Relaxed structures: La4Ti3O12

In La4Ti3O12, every La atom was replaced by Al or Y. Each began in the structure of La4Ti3O12, and the atoms and the lattice relaxed within its symmetry.

La4Ti3O12 (R-3), relaxed in HSE06 (VASP):
{"group": "R-3", "cell": {"a": 5.545, "c": 26.158}, "sites": [["La", "6c", 0, 0, 0.1344], ["La", "6c", 0, 0, 0.2875], ["O", "18f", 0.0012, 0.5608, 0.7078], ["O", "18f", 0.005, 0.5711, 0.878], ["Ti", "3a", 0, 0, 0], ["Ti", "6c", 0, 0, 0.4242]]}

La4Ti3O12 (R-3), relaxed in TM (VASP):
{"group": "R-3", "cell": {"a": 5.567, "c": 26.132}, "sites": [["La", "6c", 0, 0, 0.1337], ["La", "6c", 0, 0, 0.2874], ["O", "18f", 0.0002, 0.5573, 0.2918], ["O", "18f", 0.0097, 0.4394, 0.8772], ["Ti", "3a", 0, 0, 0], ["Ti", "6c", 0, 0, 0.4249]]}

Al4Ti3O12 (R-3), relaxed in PBEsol (Quantum ESPRESSO):
{"group": "R-3", "cell": {"a": 4.852, "c": 26.139}, "sites": [["Al", "6c", 0, 0, 0.1561], ["Al", "6c", 0, 0, 0.257], ["O", "18f", 0.0002, 0.6624, 0.2898], ["O", "18f", 0.0006, 0.3038, 0.2078], ["Ti", "3a", 0, 0, 0], ["Ti", "6c", 0, 0, 0.4157]]}

Al4Ti3O12 (R-3), relaxed in r2SCAN (VASP):
{"group": "R-3", "cell": {"a": 4.849, "c": 26.153}, "sites": [["Al", "6c", 0, 0, 0.1563], ["Al", "6c", 0, 0, 0.2568], ["O", "18f", 0.0002, 0.3356, 0.2896], ["O", "18f", 0.0017, 0.3037, 0.7924], ["Ti", "3a", 0, 0, 0], ["Ti", "6c", 0, 0, 0.416]]}

Al4Ti3O12 (R-3), relaxed in TM (VASP):
{"group": "R-3", "cell": {"a": 4.866, "c": 26.195}, "sites": [["Al", "6c", 0, 0, 0.1563], ["Al", "6c", 0, 0, 0.2568], ["O", "18f", 0.0002, 0.6653, 0.7103], ["O", "18f", 0.0014, 0.3032, 0.7925], ["Ti", "3a", 0, 0, 0], ["Ti", "6c", 0, 0, 0.4162]]}

Y4Ti3O12 (R-3), relaxed in PBEsol (Quantum ESPRESSO):
{"group": "R-3", "cell": {"a": 5.404, "c": 25.081}, "sites": [["O", "18f", 0.0036, 0.5886, 0.2919], ["O", "18f", 0.0158, 0.4135, 0.8769], ["Ti", "3a", 0, 0, 0], ["Ti", "6c", 0, 0, 0.4241], ["Y", "6c", 0, 0, 0.1395], ["Y", "6c", 0, 0, 0.2832]]}

Y4Ti3O12 (R-3), relaxed in r2SCAN (VASP):
{"group": "R-3", "cell": {"a": 5.431, "c": 25.293}, "sites": [["O", "18f", 0.0037, 0.4149, 0.2921], ["O", "18f", 0.0144, 0.6024, 0.8772], ["Ti", "3a", 0, 0, 0], ["Ti", "6c", 0, 0, 0.4236], ["Y", "6c", 0, 0, 0.1401], ["Y", "6c", 0, 0, 0.2835]]}

Y4Ti3O12 (R-3), relaxed in TM (VASP):
{"group": "R-3", "cell": {"a": 5.447, "c": 25.126}, "sites": [["O", "18f", 0.0039, 0.4164, 0.2918], ["O", "18f", 0.0174, 0.6021, 0.8767], ["Ti", "3a", 0, 0, 0], ["Ti", "6c", 0, 0, 0.4248], ["Y", "6c", 0, 0, 0.1385], ["Y", "6c", 0, 0, 0.2839]]}

Y4Ti3O12 (R-3), held on the lattice of La4Ti3O12, relaxed in HSE06 (VASP):
{"group": "R-3", "cell": {"a": 5.545, "c": 26.16}, "sites": [["O", "18f", 0.0022, 0.4089, 0.2927], ["O", "18f", 0.0066, 0.6057, 0.8786], ["Ti", "3a", 0, 0, 0], ["Ti", "6c", 0, 0, 0.4213], ["Y", "6c", 0, 0, 0.1432], ["Y", "6c", 0, 0, 0.282]]}

Y4Ti3O12 (R-3), held on the lattice of La4Ti3O12, relaxed in PBEsol (Quantum ESPRESSO):
{"group": "R-3", "cell": {"a": 5.533, "c": 25.965}, "sites": [["O", "18f", 0.0021, 0.4093, 0.2923], ["O", "18f", 0.0098, 0.6056, 0.878], ["Ti", "3a", 0, 0, 0], ["Ti", "6c", 0, 0, 0.4218], ["Y", "6c", 0, 0, 0.1423], ["Y", "6c", 0, 0, 0.2813]]}

Y4Ti3O12 (R-3), held on the lattice of La4Ti3O12, relaxed in r2SCAN (VASP):
{"group": "R-3", "cell": {"a": 5.565, "c": 26.201}, "sites": [["O", "18f", 0.0027, 0.4094, 0.2927], ["O", "18f", 0.0082, 0.6062, 0.8784], ["Ti", "3a", 0, 0, 0], ["Ti", "6c", 0, 0, 0.4215], ["Y", "6c", 0, 0, 0.143], ["Y", "6c", 0, 0, 0.2821]]}

Y4Ti3O12 (R-3), held on the lattice of La4Ti3O12, relaxed in TM (VASP):
{"group": "R-3", "cell": {"a": 5.567, "c": 26.132}, "sites": [["O", "18f", 0.0026, 0.5916, 0.2924], ["O", "18f", 0.0106, 0.4059, 0.8779], ["Ti", "3a", 0, 0, 0], ["Ti", "6c", 0, 0, 0.4224], ["Y", "6c", 0, 0, 0.1416], ["Y", "6c", 0, 0, 0.2825]]}
